Relaxed structures: CaAuLi

Hydrostatic pressure was applied to CaAuLi. The atoms and the lattice relaxed at each pressure.

CaAuLi (Imm2), relaxed in BEEF-vdW (VASP):
{"group": "Imm2", "cell": {"a": 4.495, "b": 7.988, "c": 7.855}, "sites": [["Au", "4d", 0, 0.2715, 0.7027], ["Ca", "2a", 0, 0, 0.0075], ["Ca", "2b", 0, 0.5, 0.0756], ["Li", "4d", 0, 0.2097, 0.373]]}

CaAuLi (Imm2), relaxed in r2SCAN+SOC (our DFT code):
{"group": "Imm2", "cell": {"a": 4.487, "b": 7.474, "c": 7.74}, "sites": [["Au", "4d", 0, 0.302, 0.2974], ["Ca", "2a", 0, 0, 0.0102], ["Ca", "2b", 0, 0.5, 0.911], ["Li", "4d", 0, 0.1968, 0.6247]]}

CaAuLi (Imm2), relaxed in LDA (SIESTA):
{"group": "Imm2", "cell": {"a": 4.407, "b": 7.308, "c": 7.566}, "sites": [["Au", "4d", 0, 0.3007, 0.2974], ["Ca", "2a", 0, 0, 0.0121], ["Ca", "2b", 0, 0.5, 0.9098], ["Li", "4d", 0, 0.193, 0.6244]]}

CaAuLi (Imm2), at 1.5 GPa, relaxed in r2SCAN (our DFT code):
{"group": "Imm2", "cell": {"a": 4.454, "b": 7.418, "c": 7.691}, "sites": [["Au", "4d", 0, 0.3007, 0.298], ["Ca", "2a", 0, 0, 0.011], ["Ca", "2b", 0, 0.5, 0.9092], ["Li", "4d", 0, 0.1944, 0.6245]]}

CaAuLi (Imm2), at 1.5 GPa, relaxed in PBEsol (our DFT code):
{"group": "Imm2", "cell": {"a": 4.429, "b": 7.301, "c": 7.652}, "sites": [["Au", "4d", 0, 0.302, 0.7015], ["Ca", "2a", 0, 0, 0.9875], ["Ca", "2b", 0, 0.5, 0.0928], ["Li", "4d", 0, 0.1925, 0.3757]]}

CaAuLi (Imm2), at 1.5 GPa, relaxed in BEEF-vdW (VASP):
{"group": "Imm2", "cell": {"a": 4.464, "b": 7.697, "c": 7.788}, "sites": [["Au", "4d", 0, 0.2851, 0.7018], ["Ca", "2a", 0, 0, 0.997], ["Ca", "2b", 0, 0.5, 0.0862], ["Li", "4d", 0, 0.1976, 0.3739]]}

CaAuLi (Imm2), at 1.5 GPa, relaxed in r2SCAN+SOC (our DFT code):
{"group": "Imm2", "cell": {"a": 4.439, "b": 7.387, "c": 7.664}, "sites": [["Au", "4d", 0, 0.3018, 0.2979], ["Ca", "2a", 0, 0, 0.0116], ["Ca", "2b", 0, 0.5, 0.9092], ["Li", "4d", 0, 0.1946, 0.6245]]}

CaAuLi (Imm2), at 1.5 GPa, relaxed in HSE06 (our DFT code):
{"group": "Imm2", "cell": {"a": 4.44, "b": 7.506, "c": 7.802}, "sites": [["Au", "4d", 0, 0.3029, 0.2987], ["Ca", "2a", 0, 0, 0.0118], ["Ca", "2b", 0, 0.5, 0.9074], ["Li", "4d", 0, 0.1931, 0.6244]]}

CaAuLi (Imm2), at 3 GPa, relaxed in r2SCAN (our DFT code):
{"group": "Imm2", "cell": {"a": 4.411, "b": 7.34, "c": 7.621}, "sites": [["Au", "4d", 0, 0.3006, 0.7016], ["Ca", "2a", 0, 0, 0.9879], ["Ca", "2b", 0, 0.5, 0.0922], ["Li", "4d", 0, 0.1924, 0.3757]]}

CaAuLi (Imm2), at 3 GPa, relaxed in PBEsol (our DFT code):
{"group": "Imm2", "cell": {"a": 4.387, "b": 7.231, "c": 7.583}, "sites": [["Au", "4d", 0, 0.3013, 0.2989], ["Ca", "2a", 0, 0, 0.0132], ["Ca", "2b", 0, 0.5, 0.9061], ["Li", "4d", 0, 0.1908, 0.6241]]}

CaAuLi (Imm2), at 3 GPa, relaxed in BEEF-vdW (VASP):
{"group": "Imm2", "cell": {"a": 4.431, "b": 7.551, "c": 7.708}, "sites": [["Au", "4d", 0, 0.2895, 0.2983], ["Ca", "2a", 0, 0, 0.0062], ["Ca", "2b", 0, 0.5, 0.9116], ["Li", "4d", 0, 0.1956, 0.6255]]}

CaAuLi (Imm2), at 3 GPa, relaxed in r2SCAN+SOC (our DFT code):
{"group": "Imm2", "cell": {"a": 4.398, "b": 7.315, "c": 7.594}, "sites": [["Au", "4d", 0, 0.3016, 0.2982], ["Ca", "2a", 0, 0, 0.0126], ["Ca", "2b", 0, 0.5, 0.9079], ["Li", "4d", 0, 0.1927, 0.6243]]}

CaAuLi (Imm2), at 3 GPa, relaxed in HSE06 (our DFT code):
{"group": "Imm2", "cell": {"a": 4.396, "b": 7.415, "c": 7.73}, "sites": [["Au", "4d", 0, 0.3025, 0.299], ["Ca", "2a", 0, 0, 0.013], ["Ca", "2b", 0, 0.5, 0.9061], ["Li", "4d", 0, 0.1911, 0.6241]]}

CaAuLi (Imm2), at 4.5 GPa, relaxed in r2SCAN (our DFT code):
{"group": "Imm2", "cell": {"a": 4.374, "b": 7.274, "c": 7.557}, "sites": [["Au", "4d", 0, 0.3004, 0.2988], ["Ca", "2a", 0, 0, 0.013], ["Ca", "2b", 0, 0.5, 0.9066], ["Li", "4d", 0, 0.1906, 0.6241]]}

CaAuLi (Imm2), at 4.5 GPa, relaxed in PBEsol (our DFT code):
{"group": "Imm2", "cell": {"a": 4.35, "b": 7.169, "c": 7.518}, "sites": [["Au", "4d", 0, 0.1992, 0.2992], ["Ca", "2a", 0, 0, 0.9052], ["Ca", "2b", 0, 0.5, 0.0138], ["Li", "4d", 0, 0.3107, 0.624]]}

CaAuLi (Imm2), at 4.5 GPa, relaxed in BEEF-vdW (VASP):
{"group": "Imm2", "cell": {"a": 4.396, "b": 7.453, "c": 7.632}, "sites": [["Au", "4d", 0, 0.2911, 0.2984], ["Ca", "2a", 0, 0, 0.0076], ["Ca", "2b", 0, 0.5, 0.9104], ["Li", "4d", 0, 0.1944, 0.6253]]}

CaAuLi (Imm2), at 4.5 GPa, relaxed in r2SCAN+SOC (our DFT code):
{"group": "Imm2", "cell": {"a": 4.361, "b": 7.253, "c": 7.53}, "sites": [["Au", "4d", 0, 0.3013, 0.7015], ["Ca", "2a", 0, 0, 0.9866], ["Ca", "2b", 0, 0.5, 0.0933], ["Li", "4d", 0, 0.1911, 0.3759]]}

CaAuLi (Imm2), at 4.5 GPa, relaxed in HSE06 (our DFT code):
{"group": "Imm2", "cell": {"a": 4.357, "b": 7.338, "c": 7.664}, "sites": [["Au", "4d", 0, 0.3022, 0.2993], ["Ca", "2a", 0, 0, 0.014], ["Ca", "2b", 0, 0.5, 0.905], ["Li", "4d", 0, 0.1895, 0.6239]]}

CaAuLi (Imm2), at 6 GPa, relaxed in r2SCAN (our DFT code):
{"group": "Imm2", "cell": {"a": 4.34, "b": 7.217, "c": 7.497}, "sites": [["Au", "4d", 0, 0.3002, 0.7009], ["Ca", "2a", 0, 0, 0.9862], ["Ca", "2b", 0, 0.5, 0.0945], ["Li", "4d", 0, 0.189, 0.376]]}

CaAuLi (Imm2), at 6 GPa, relaxed in PBEsol (our DFT code):
{"group": "Imm2", "cell": {"a": 4.316, "b": 7.116, "c": 7.459}, "sites": [["Au", "4d", 0, 0.1997, 0.2994], ["Ca", "2a", 0, 0, 0.9044], ["Ca", "2b", 0, 0.5, 0.0143], ["Li", "4d", 0, 0.3121, 0.6239]]}

CaAuLi (Imm2), at 6 GPa, relaxed in BEEF-vdW (VASP):
{"group": "Imm2", "cell": {"a": 4.363, "b": 7.372, "c": 7.567}, "sites": [["Au", "4d", 0, 0.292, 0.2985], ["Ca", "2a", 0, 0, 0.0085], ["Ca", "2b", 0, 0.5, 0.9097], ["Li", "4d", 0, 0.1937, 0.6251]]}

CaAuLi (Imm2), at 6 GPa, relaxed in r2SCAN+SOC (our DFT code):
{"group": "Imm2", "cell": {"a": 4.328, "b": 7.199, "c": 7.47}, "sites": [["Au", "4d", 0, 0.3011, 0.2988], ["Ca", "2a", 0, 0, 0.014], ["Ca", "2b", 0, 0.5, 0.9058], ["Li", "4d", 0, 0.1896, 0.624]]}

CaAuLi (Imm2), at 6 GPa, relaxed in HSE06 (our DFT code):
{"group": "Imm2", "cell": {"a": 4.323, "b": 7.273, "c": 7.604}, "sites": [["Au", "4d", 0, 0.3019, 0.7004], ["Ca", "2a", 0, 0, 0.9853], ["Ca", "2b", 0, 0.5, 0.0959], ["Li", "4d", 0, 0.188, 0.3763]]}

CaAuLi (Imm2), at 6 GPa, relaxed in LDA (SIESTA):
{"group": "Imm2", "cell": {"a": 4.258, "b": 7.091, "c": 7.339}, "sites": [["Au", "4d", 0, 0.2995, 0.7012], ["Ca", "2a", 0, 0, 0.9851], ["Ca", "2b", 0, 0.5, 0.0949], ["Li", "4d", 0, 0.187, 0.376]]}
